Relaxed structures: Pb3Cd2S3Te2

Films of Pb3Cd2S3Te2 with (11-20) faces were cut to different thicknesses. Each has the bulk's composition, and bare surfaces. Indices refer to the conventional cell of the ordered crystal (R3m). The in-plane lattice was held at the bulk's, and all atoms relaxed.

The (11-20) surface of Pb3Cd2S3Te2 (R3m), 4.2 Å film, relaxed in PBEsol (VASP):
20
Lattice="17.2033 -0.0003 0 -1.0266 7.2068 0 0 0 15.1012" pbc="T T F"
Te 1.454 0.956 6.124
Te 4.311 4.992 6.084
Pb 13.836 0.319 6.418
Pb -0.428 3.57 6.514
S 8.368 0.186 6.66
Pb 6.558 2.274 6.673
S 11.648 3.185 6.722
S 14.647 5.612 7.076
Cd 10.427 1.164 7.454
Cd 3 2.966 7.549
Cd 9.914 4.767 7.647
Cd 2.486 6.569 7.552
S 15.161 2.008 8.025
S 7.855 3.789 8.441
Pb 6.044 5.878 8.428
S 11.135 6.788 8.379
Pb -0.942 7.173 8.587
Pb 13.323 3.922 8.684
Te 4.824 1.389 9.017
Te 0.941 4.559 8.977

The (11-20) surface of Pb3Cd2S3Te2 (R3m), 6.3 Å film, relaxed in PBEsol (VASP):
30
Lattice="17.2033 -0.0003 0 -1.0266 7.2068 0 0 0 17.2025" pbc="T T F"
Te 4.32 4.482 6.311
Te 1.841 1.364 6.386
Pb 7.284 1.882 6.434
Pb 16.141 3.636 6.509
Pb 13.817 0.494 6.58
S 10.974 3.229 6.616
S 14.489 5.74 6.603
Cd 2.571 6.518 6.667
S 8.118 7.129 6.74
Cd 9.498 5.111 6.969
Pb 0.095 0.064 8.601
Te 5.351 0.961 8.601
Cd 10.215 1.588 8.601
S 14.97 2.116 8.601
Cd 3.187 2.948 8.601
S 7.967 3.427 8.601
Pb 12.72 4.266 8.601
Te 0.786 4.728 8.601
Pb 6.122 5.649 8.601
S 11.222 6.778 8.601
Cd 9.498 5.111 10.234
Cd 2.571 6.518 10.535
S 8.118 7.129 10.462
Pb 13.817 0.494 10.623
S 10.974 3.229 10.586
S 14.489 5.74 10.599
Pb 16.141 3.636 10.693
Te 1.841 1.364 10.816
Pb 7.284 1.882 10.769
Te 4.32 4.482 10.891

The (11-20) surface of Pb3Cd2S3Te2 (R3m), 8.4 Å film, relaxed in PBEsol (VASP):
40
Lattice="17.2033 -0.0003 0 -1.0266 7.2068 0 0 0 19.3037" pbc="T T F"
Te 1.558 0.892 5.62
Te 4.703 4.68 5.738
Pb 16.346 3.608 6.246
Pb 13.6 0.603 6.474
Pb 6.878 2.102 6.499
S 14.501 5.771 6.458
S 11.384 3.421 6.626
S 7.872 7.076 6.62
Cd 2.563 6.344 6.698
Cd 3.074 2.8 6.988
Cd 9.583 5.15 7.318
Cd 10.224 1.592 7.868
S 15.073 2.141 8.125
Pb -0.988 7.171 8.083
Te 1.044 4.548 8.342
Pb 6.149 5.748 8.314
Te 4.889 0.961 8.458
S 8.122 3.402 8.499
Pb 13.114 4.37 8.453
S 11.05 6.891 8.493
S 11.564 3.287 10.811
Te 4.376 4.565 10.845
S 7.609 7.005 10.805
Pb 13.628 0.766 10.851
Te 1.557 0.945 10.961
Pb 6.662 2.145 10.989
Pb -0.475 3.568 11.22
S 14.56 5.745 11.179
Cd 9.71 5.195 11.435
Cd 10.096 1.547 11.985
Cd 2.56 6.403 12.316
Cd 3.076 2.74 12.606
S 8.385 3.472 12.684
S 10.871 7.025 12.677
S 15.015 2.168 12.846
Pb 13.087 4.206 12.83
Pb 6.365 5.705 12.805
Pb 16.859 0.005 13.058
Te 5.216 1.077 13.565
Te 1.045 4.496 13.684
